Relaxed structures: CrAl3O6

Hydrostatic pressure was applied to CrAl3O6. The atoms and the lattice relaxed at each pressure.

CrAl3O6 (R3), at 1.5 GPa, spin-polarized, relaxed in PBE (Quantum ESPRESSO):
{"group": "R3", "cell": {"a": 4.863, "c": 13.238}, "sites": [["Al", "3a", 0, 0, 0.147], ["Al", "3a", 0, 0, 0.3496], ["Al", "3a", 0, 0, 0.8512], ["Cr", "3a", 0, 0, 0.6491], ["O", "9b", 0.0236, 0.6703, 0.4167], ["O", "9b", 0.0398, 0.3603, 0.9141]]}

CrAl3O6 (R3), at 3 GPa, spin-polarized, relaxed in PBE (Quantum ESPRESSO):
{"group": "R3", "cell": {"a": 4.853, "c": 13.207}, "sites": [["Al", "3a", 0, 0, 0.1489], ["Al", "3a", 0, 0, 0.6504], ["Al", "3a", 0, 0, 0.853], ["Cr", "3a", 0, 0, 0.3509], ["O", "9b", 0.0037, 0.6902, 0.2499], ["O", "9b", 0.0129, 0.3064, 0.7526]]}

CrAl3O6 (R3), at 6 GPa, spin-polarized, relaxed in PBE (Quantum ESPRESSO):
{"group": "R3", "cell": {"a": 4.834, "c": 13.147}, "sites": [["Al", "3a", 0, 0, 0.149], ["Al", "3a", 0, 0, 0.6504], ["Al", "3a", 0, 0, 0.853], ["Cr", "3a", 0, 0, 0.351], ["O", "9b", 0.0038, 0.69, 0.2498], ["O", "9b", 0.013, 0.3066, 0.7525]]}
